Hf3Ni2Zn9 (Immm)

The starting structure is a calculated one from the Alexandria database (agm005631696).

Structure relaxed by r2SCAN in the program VASP. Relaxed separately: the machine-learned potential PET-OMat-S.

Computing times, on virtual CPUs of a shared AMD EPYC server
Method | k-points | One run
r2SCAN (VASP) | 8×8×8 | 13 min on 16 CPUs
mBEEF (VASP) | 8×8×8 | 14 min on 16 CPUs
PET-OMat-S | n/a | under 1 s on 1 CPU
One run is the wall time to compute the 14-atom cell from scratch, at fixed geometry with those k-points, plus any analysis of its bands, orbitals and charges, which differs between methods.

The properties listed below are for a state with no moment on Ni. The density of states is a broadened average over interpolated bands, and can be 20% or more from the value at the Fermi level itself.

Orthorhombic, Immm (No. 71), with a = 4.167 Å, b = 9.141 Å, c = 10.952 Å
Ni 4h (0, 0.149, 1/2)
Zn 2d (0, 1/2, 0), 8l (0, 0.278, 0.1372), 8l (0, 0.366, 0.3623)
Hf 2a (0, 0, 0), 4i (0, 0, 0.2947)

At 0 K, PET-OMat-S finds no imaginary vibration at the zone centre.

Property | r2SCAN | PET-OMat-S
Formation energy (eV/atom) | −0.259 | −0.228
Volume per atom (Å³) | 14.90 | 15.38
Bulk modulus (GPa) | n/a | 115
Density of states within 0.4 eV of E_F (states/eV per atom) | 0.44 | n/a

It has no band gap in r2SCAN.